Relaxed structures: HgTe

The crystal structure of HgTe was changed from P3221 to P3121, Cmcm or rocksalt. The composition was held, and the atoms and the lattice relaxed within each structure's symmetry.

HgTe (P3121), relaxed in r2SCAN (VASP) (doubtful):
{"group": "P3_121", "cell": {"a": 4.673, "c": 10.387}, "sites": [["Hg", "3a", 0, 0.6872, "2/3"], ["Te", "3b", 0, 0.5131, "1/6"]]}

HgTe (P63/mmc), unstable to distortion according to a learned potential, relaxed in r2SCAN (VASP) (doubtful):
{"group": "P6_3/mmc", "cell": {"a": 4.814, "c": 7.271}, "sites": [["Hg", "2d", "1/3", "2/3", 0.75], ["Te", "2c", "1/3", "2/3", 0.25]]}

HgTe (P63/mmc), unstable to distortion according to a learned potential, relaxed in PBE (VASP):
{"group": "P6_3/mmc", "cell": {"a": 4.87, "c": 7.356}, "sites": [["Hg", "2d", "1/3", "2/3", 0.75], ["Te", "2c", "1/3", "2/3", 0.25]]}
